Relaxed structures: Zn7S5Se2

Shear strain was applied to Zn7S5Se2 between [001] and [100]. The strain is the decrease of the right angle between them, in hundredths of a radian. Indices refer to the conventional cell of the ordered crystal (I-4m2). On the cubic axes of the simpler crystal in which S and Se aren't told apart, [001] is of the type <100> and [100] is of the type <110>. Only the atoms relaxed in the strained cells.

Zn7S5Se2 (I-4m2), relaxed in PBEsol (VASP):
{"group": "I-4m2", "cell": {"a": 3.848, "c": 38.031}, "sites": [["S", "2d", 0, 0.5, 0.75], ["S", "4f", 0, 0.5, 0.0346], ["S", "4f", 0, 0.5, 0.6037], ["Se", "4f", 0, 0.5, 0.1768], ["Zn", "2b", 0, 0, 0.5], ["Zn", "4e", 0, 0, 0.0691], ["Zn", "4e", 0, 0, 0.2154], ["Zn", "4e", 0, 0, 0.3617]]}

Zn7S5Se2 (I-4m2), +1.12% shear strain between [001] and [100], relaxed in PBEsol (VASP):
{"group": "Cm", "cell": {"a": 38.177, "b": 3.848, "c": 3.848, "beta": 95.14}, "sites": [["S", "2a", 0.0346, 0, 0.536], ["S", "2a", 0.1037, 0.5, 0.1049], ["S", "2a", 0.25, 0.5, 0.2509], ["S", "2a", 0.3963, 0.5, 0.3974], ["S", "2a", 0.4654, 0, 0.9666], ["Se", "2a", 0.1768, 0, 0.6794], ["Se", "2a", 0.3232, 0, 0.825], ["Zn", "2a", 0, 0.5, 0.4983], ["Zn", "2a", 0.0691, 0, 0.0679], ["Zn", "2a", 0.1383, 0.5, 0.6366], ["Zn", "2a", 0.2154, 0, 0.2151], ["Zn", "2a", 0.2846, 0.5, 0.7823], ["Zn", "2a", 0.3617, 0, 0.3606], ["Zn", "2a", 0.4309, 0.5, 0.929]]}

Zn7S5Se2 (I-4m2), +2.25% shear strain between [001] and [100], relaxed in PBEsol (VASP):
{"group": "Cm", "cell": {"a": 38.136, "b": 3.848, "c": 3.848, "beta": 94.5}, "sites": [["S", "2a", 0.0346, 0, 0.5368], ["S", "2a", 0.1037, 0.5, 0.1053], ["S", "2a", 0.25, 0.5, 0.2522], ["S", "2a", 0.3963, 0.5, 0.3992], ["S", "2a", 0.4654, 0, 0.9679], ["Se", "2a", 0.1768, 0, 0.6813], ["Se", "2a", 0.3231, 0, 0.8276], ["Zn", "2a", 0, 0.5, 0.4968], ["Zn", "2a", 0.0691, 0, 0.0658], ["Zn", "2a", 0.1383, 0.5, 0.634], ["Zn", "2a", 0.2154, 0, 0.2142], ["Zn", "2a", 0.2846, 0.5, 0.7807], ["Zn", "2a", 0.3617, 0, 0.3602], ["Zn", "2a", 0.4309, 0.5, 0.9279]]}

Zn7S5Se2 (I-4m2), +3.38% shear strain between [001] and [100], relaxed in PBEsol (VASP):
{"group": "Cm", "cell": {"a": 38.095, "b": 3.848, "c": 3.848, "beta": 93.86}, "sites": [["S", "2a", 0.0346, 0, 0.5376], ["S", "2a", 0.1037, 0.5, 0.1054], ["S", "2a", 0.25, 0.5, 0.2534], ["S", "2a", 0.3963, 0.5, 0.4013], ["S", "2a", 0.4654, 0, 0.9694], ["Se", "2a", 0.1768, 0, 0.6831], ["Se", "2a", 0.3231, 0, 0.8303], ["Zn", "2a", 0, 0.5, 0.4954], ["Zn", "2a", 0.0691, 0, 0.0636], ["Zn", "2a", 0.1383, 0.5, 0.631], ["Zn", "2a", 0.2154, 0, 0.2131], ["Zn", "2a", 0.2846, 0.5, 0.779], ["Zn", "2a", 0.3617, 0, 0.3602], ["Zn", "2a", 0.4309, 0.5, 0.9272]]}
